Relaxed structures: Rb2Cd2OSe2

In Rb2Cd2OSe2, one Se atom in 8 was replaced by P or Sb. All runs used one cell of 28 atoms, in which the atoms and the lattice relaxed.

P substituting for Se in Rb2Cd2OSe2 (C2/m), 1 in 8, spin-polarized, relaxed in r2SCAN:
28
Lattice="0 -8.6563 0 4.1421 -4.3281 -6.6471 9.1325 4.3281 6.6291" pbc="T T T"
O 4.151 -4.328 -6.629
Rb 3.572 -10.816 -4.66
Rb 3.572 -6.497 -4.66
Rb 7.234 -8.656 -1.995
Rb 7.256 -4.328 -1.974
Se 3.643 -8.656 -1.816
Se 10.266 -6.502 -1.796
Se 10.266 -2.154 -1.796
P 3.615 -4.328 -1.572
Cd 4.628 -6.466 -0.63
Cd 4.628 -2.191 -0.63
Cd 11.231 -8.656 -0.513
Cd 11.168 -4.328 -0.51
O 6.66 -6.54 -0.02
O 6.66 -2.117 -0.02
O 13.19 -4.328 0.085
Cd 8.701 -6.508 0.513
Cd 1.987 -4.328 0.47
Cd 8.701 -2.148 0.513
Cd 2.082 0 0.475
Se 3.015 -6.48 1.732
Se 3.015 -2.177 1.732
Se 9.605 -4.328 1.793
Se 9.681 0 1.807
Rb 6.045 -4.328 1.914
Rb 6.048 0 1.911
Rb 9.683 -2.172 4.689
Rb 9.683 2.172 4.689

P substituting for Se in Rb2Cd2OSe2 (C2/m), 1 in 8, spin-polarized, relaxed in PBEsol (doubtful):
28
Lattice="0 -8.3919 0 4.0736 -4.1959 -6.6866 9.0498 4.1959 6.7111" pbc="T T T"
O 4.037 -8.392 -6.612
Rb 3.551 -10.49 -4.696
Rb 3.551 -6.294 -4.696
Rb 7.098 -8.392 -1.953
Rb 7.15 -4.196 -1.977
Se 10.114 -6.297 -1.789
P 3.487 -4.196 -1.778
Se 10.114 -2.094 -1.789
Se 3.61 -8.392 -1.748
Cd 4.538 -6.149 -0.553
Cd 4.538 -2.243 -0.553
Cd 11.085 -8.392 -0.462
Cd 11.06 -4.196 -0.473
O 0.018 -8.392 -0.013
O 6.561 -6.309 0.028
O 6.561 -2.082 0.028
Cd 2.058 -4.196 0.39
Cd 8.61 -6.297 0.526
Cd 8.61 -2.095 0.526
Cd 2.069 0 0.509
Se 2.999 -6.279 1.81
Se 9.557 -4.196 1.844
Se 2.999 -2.113 1.81
Se 9.566 0 1.838
Rb 5.967 0 1.927
Rb 6.023 -4.196 2.011
Rb 9.575 -2.105 4.74
Rb 9.575 2.105 4.74

Sb substituting for Se in Rb2Cd2OSe2 (C2/m), 1 in 8, spin-polarized, relaxed in r2SCAN:
28
Lattice="0 -8.5397 0 4.0937 -4.2698 -6.8157 9.2123 4.2698 6.9101" pbc="T T T"
Rb 3.527 -10.612 -4.902
Rb 3.527 -6.467 -4.902
Sb 3.601 -4.27 -1.98
Rb 7.194 -8.54 -1.95
Rb 7.319 -4.27 -1.931
Se 3.654 -8.54 -1.736
Se 10.262 -6.42 -1.737
Se 10.262 -2.119 -1.737
Cd 11.229 -4.27 -0.47
Cd 11.243 -8.54 -0.402
Cd 4.64 -6.363 -0.43
Cd 4.64 -2.176 -0.43
O 6.67 -6.459 0.139
O 13.275 -4.27 0.093
O 6.67 -2.081 0.139
Cd 2.054 -4.27 0.455
Cd 8.728 -6.428 0.604
Cd 8.728 -2.112 0.604
Cd 2.045 0 0.55
Se 2.995 -6.4 1.859
Se 9.69 -4.27 1.871
Se 2.995 -2.14 1.859
Se 9.708 0 1.91
Rb 6.1 -4.27 2.092
Rb 6.092 0 2.089
Rb 9.714 -2.184 4.86
Rb 9.714 2.184 4.86
O 9.22 -4.27 6.854

Sb substituting for Se in Rb2Cd2OSe2 (C2/m), 1 in 8, spin-polarized, relaxed in PBEsol:
28
Lattice="0 -8.4412 0 4.0719 -4.2206 -6.777 9.0827 4.2206 6.8224" pbc="T T T"
Rb 3.535 -10.486 -4.895
Rb 3.535 -6.397 -4.895
Sb 3.551 -4.221 -2.023
Rb 7.093 -8.441 -1.941
Rb 7.22 -4.221 -1.928
Se 10.125 -6.348 -1.772
Se 10.125 -2.093 -1.772
Se 3.596 -8.441 -1.745
Cd 11.089 -4.221 -0.509
Cd 11.095 -8.441 -0.432
Cd 4.556 -6.285 -0.437
Cd 4.556 -2.157 -0.437
O 13.135 -4.221 0.033
O 6.586 -6.38 0.12
O 6.586 -2.061 0.12
Cd 2.071 -4.221 0.42
Cd 2.042 0 0.543
Cd 8.643 -6.352 0.569
Cd 8.643 -2.089 0.569
Se 9.602 -4.221 1.835
Se 2.973 -6.323 1.854
Se 2.973 -2.118 1.854
Se 9.615 0 1.883
Rb 6.042 -4.221 2.046
Rb 6.026 0 2.041
Rb 9.569 -2.161 4.801
Rb 9.569 2.161 4.801
O 9.093 -4.221 6.758
